Relaxed structures: Ga2PAs

Biaxial strain was applied to Ga2PAs in the (001) plane. Positive strain is tensile. The atoms and the rest of the lattice relaxed, so that the only stress is the imposed one.

Ga2PAs (P-4m2), -0.5% biaxial strain in the (001) plane, relaxed in PBE (VASP):
{"group": "P-4m2", "cell": {"a": 3.957, "c": 5.647}, "sites": [["As", "1c", 0.5, 0.5, 0.5], ["Ga", "2g", 0, 0.5, 0.2408], ["P", "1a", 0, 0, 0]]}

Ga2PAs (P-4m2), +0.5% biaxial strain in the (001) plane, relaxed in PBE (VASP):
{"group": "P-4m2", "cell": {"a": 3.997, "c": 5.6}, "sites": [["As", "1c", 0.5, 0.5, 0.5], ["Ga", "2g", 0, 0.5, 0.2408], ["P", "1a", 0, 0, 0]]}

Ga2PAs (P-4m2), +1% biaxial strain in the (001) plane, other dimensions held, relaxed in PBE (VASP):
{"group": "P-4m2", "cell": {"a": 4.017, "c": 5.624}, "sites": [["As", "1c", 0.5, 0.5, 0.5], ["Ga", "2g", 0, 0.5, 0.2409], ["P", "1a", 0, 0, 0]]}
